Relaxed structures: Mg3In2SnO8

One point defect at a time was put into Mg3In2SnO8: O vacancy (site 6 of 8); Mg-on-In antisite (site 1 of 2). The perfect cell has 28 atoms. Its lattice was held, and the atoms relaxed.

Mg3In2SnO8 (Cm), relaxed in r2SCAN+rVV10:
{"group": "Cm", "cell": {"a": 17.256, "b": 3.399, "c": 5.874, "beta": 96.63}, "sites": [["In", "2a", 0.0019, 0, 0.9951], ["In", "2a", 0.4998, 0, 0.5052], ["Mg", "2a", 0.1738, 0.5, 0.8815], ["Mg", "2a", 0.1744, 0, 0.4002], ["Mg", "2a", 0.3194, 0.5, 0.6027], ["O", "2a", 0.0566, 0, 0.347], ["O", "2a", 0.0597, 0.5, 0.8586], ["O", "2a", 0.1964, 0.5, 0.5649], ["O", "2a", 0.1994, 0, 0.0638], ["O", "2a", 0.312, 0.5, 0.9361], ["O", "2a", 0.3123, 0, 0.4409], ["O", "2a", 0.4362, 0, 0.1415], ["O", "2a", 0.4392, 0.5, 0.6485], ["Sn", "2a", 0.3191, 0, 0.1139]]}

A neutral O vacancy (site 6 of 8) in Mg3In2SnO8 (Cm), 28-atom cell, relaxed in r2SCAN:
27
Lattice="-0.657 -3.4067 5.8511 0.657 -3.4067 -5.8511 8.6571 1.7034 -0.0319" pbc="T T T"
O 1.464 -3.384 -3.816
Mg 3.573 -3.394 -3.527
O 5.712 -3.417 -3.3
O 3.595 -1.706 -2.585
Mg 5.821 -1.698 -2.311
O 7.956 -1.659 -2.029
O 1.201 -5.111 -0.832
Sn 3.25 -5.118 -0.673
Sn 2.949 -1.704 -0.689
O 5.3 -5.117 -0.423
O 5.136 -1.696 -0.39
In 8.597 -5.066 0.013
In 8.62 -1.738 0.004
O 3.272 -3.457 0.392
O 3.264 0.043 0.398
Mg 5.48 -3.375 0.642
Mg 5.54 -0.031 0.648
O 7.481 -3.394 0.767
O 7.583 -0.004 0.762
O 0.813 -3.429 2.035
Mg 2.905 -3.422 2.323
O 5.027 -3.395 2.548
In 8.271 -3.412 2.784
In -0.265 -1.7 2.896
O 2.833 -1.702 3.248
Mg 5.293 -1.708 3.502
O 7.333 -1.749 3.818

A neutral O vacancy (site 6 of 8) in Mg3In2SnO8 (Cm), 28-atom cell, relaxed in PBEsol:
27
Lattice="-0.6591 -3.4131 5.8658 0.6591 -3.4131 -5.8658 8.6608 1.7065 -0.0347" pbc="T T T"
O 1.465 -3.392 -3.826
Mg 3.572 -3.4 -3.535
O 5.715 -3.422 -3.31
O 3.595 -1.71 -2.595
Mg 5.826 -1.7 -2.318
O 7.964 -1.661 -2.036
O 1.194 -5.121 -0.837
Sn 3.249 -5.127 -0.678
Sn 2.954 -1.706 -0.693
O 5.306 -5.126 -0.425
O 5.139 -1.699 -0.394
In 8.603 -5.075 0.011
In 8.624 -1.742 0.003
O 3.272 -3.463 0.395
O 3.266 0.044 0.402
Mg 5.48 -3.382 0.642
Mg 5.54 -0.029 0.648
O 7.487 -3.401 0.767
O 7.59 -0.004 0.761
O 0.811 -3.434 2.039
Mg 2.902 -3.428 2.33
O 5.026 -3.403 2.552
In 8.275 -3.419 2.786
In -0.267 -1.703 2.903
O 2.838 -1.705 3.254
Mg 5.292 -1.712 3.509
O 7.339 -1.754 3.826

A neutral O vacancy (site 6 of 8) in Mg3In2SnO8 (Cm), 28-atom cell, relaxed in r2SCAN+rVV10:
27
Lattice="-0.6557 -3.3993 5.837 0.6557 -3.3993 -5.837 8.6277 1.6996 -0.0333" pbc="T T T"
O 1.464 -3.377 -3.806
Mg 3.56 -3.386 -3.519
O 5.695 -3.407 -3.293
O 3.577 -1.703 -2.578
Mg 5.805 -1.694 -2.303
O 7.927 -1.656 -2.027
O 1.196 -5.101 -0.832
Sn 3.24 -5.107 -0.673
Sn 2.927 -1.7 -0.687
O 5.287 -5.105 -0.42
O 5.118 -1.693 -0.391
In 8.57 -5.056 0.011
In 8.596 -1.732 0.002
O 3.257 -3.447 0.39
O 3.251 0.04 0.397
Mg 5.464 -3.366 0.639
Mg 5.521 -0.032 0.645
O 7.458 -3.385 0.763
O 7.556 -0.004 0.759
O 0.814 -3.42 2.032
Mg 2.895 -3.415 2.317
O 5.011 -3.39 2.541
In 8.245 -3.405 2.777
In -0.271 -1.696 2.889
O 2.829 -1.698 3.237
Mg 5.272 -1.705 3.492
O 7.305 -1.745 3.806

A neutral Mg-on-In antisite (site 1 of 2) in Mg3In2SnO8 (Cm), 28-atom cell, spin-polarized, relaxed in r2SCAN:
28
Lattice="-0.657 -3.4067 5.8511 0.657 -3.4067 -5.8511 8.6571 1.7034 -0.0319" pbc="T T T"
Mg 9.265 -1.703 -5.848
O 1.451 -3.404 -3.773
Mg 3.449 -3.404 -3.555
O 5.675 -3.408 -3.318
O 3.589 -1.71 -2.596
Mg 5.881 -1.699 -2.339
O 7.874 -1.703 -2.058
O 1.192 -5.117 -0.845
O 1.193 -1.695 -0.843
Sn 3.178 -5.111 -0.683
Sn 3.18 -1.701 -0.674
O 5.219 -5.11 -0.403
O 5.226 -1.704 -0.392
In 8.62 -1.705 0.005
O 3.221 -3.408 0.367
O 3.237 0.002 0.376
Mg 5.603 0.005 0.647
Mg 5.607 -3.413 0.652
O 7.56 -3.427 0.795
O 7.557 0.017 0.795
O 0.838 -3.409 2.077
Mg 2.857 -3.407 2.304
O 4.997 -3.406 2.527
In 8.309 -3.405 2.864
In 8.311 -0.002 2.864
O 2.917 -1.696 3.244
Mg 5.259 -1.709 3.515
O 7.247 -1.704 3.786

A neutral Mg-on-In antisite (site 1 of 2) in Mg3In2SnO8 (Cm), 28-atom cell, spin-polarized, relaxed in PBEsol:
28
Lattice="-0.6591 -3.4131 5.8658 0.6591 -3.4131 -5.8658 8.6608 1.7065 -0.0347" pbc="T T T"
Mg 9.28 -1.706 -5.865
O 1.452 -3.411 -3.779
Mg 3.465 -3.411 -3.562
O 5.662 -3.414 -3.329
O 3.587 -1.709 -2.607
Mg 5.885 -1.706 -2.348
O 7.883 -1.706 -2.063
O 1.184 -5.129 -0.843
O 1.184 -1.696 -0.842
Sn 3.178 -5.121 -0.69
Sn 3.177 -1.705 -0.681
O 5.226 -5.12 -0.409
O 5.23 -1.707 -0.398
In 8.621 -1.707 0.004
O 3.234 -3.415 0.371
O 3.24 0.002 0.377
Mg 5.602 -3.418 0.651
Mg 5.599 0.005 0.651
O 7.565 -3.436 0.795
O 7.564 0.021 0.796
O 0.833 -3.415 2.078
Mg 2.853 -3.414 2.308
O 4.998 -3.412 2.534
In 8.314 -3.412 2.868
In 8.317 -0.001 2.868
O 2.913 -1.704 3.248
Mg 5.266 -1.707 3.519
O 7.26 -1.707 3.794

A neutral Mg-on-In antisite (site 1 of 2) in Mg3In2SnO8 (Cm), 28-atom cell, spin-polarized, relaxed in r2SCAN+rVV10:
28
Lattice="-0.6557 -3.3993 5.837 0.6557 -3.3993 -5.837 8.6277 1.6996 -0.0333" pbc="T T T"
Mg 9.232 -1.698 -5.837
O 1.442 -3.397 -3.768
Mg 3.424 -3.397 -3.55
O 5.67 -3.401 -3.307
O 3.58 -1.711 -2.593
Mg 5.862 -1.69 -2.332
O 7.848 -1.699 -2.054
O 1.184 -5.112 -0.842
O 1.183 -1.684 -0.84
Sn 3.167 -5.1 -0.683
Sn 3.168 -1.697 -0.673
O 5.206 -5.098 -0.402
O 5.213 -1.701 -0.392
In 8.591 -1.701 0.005
O 3.206 -3.4 0.365
O 3.236 0.002 0.382
Mg 5.582 0.005 0.64
Mg 5.588 -3.406 0.651
O 7.535 -3.42 0.789
O 7.53 0.018 0.79
O 0.84 -3.401 2.076
Mg 2.856 -3.4 2.299
O 4.976 -3.399 2.518
In 8.277 -3.397 2.855
In 8.28 -0.003 2.855
O 2.912 -1.687 3.232
Mg 5.238 -1.712 3.507
O 7.22 -1.699 3.777
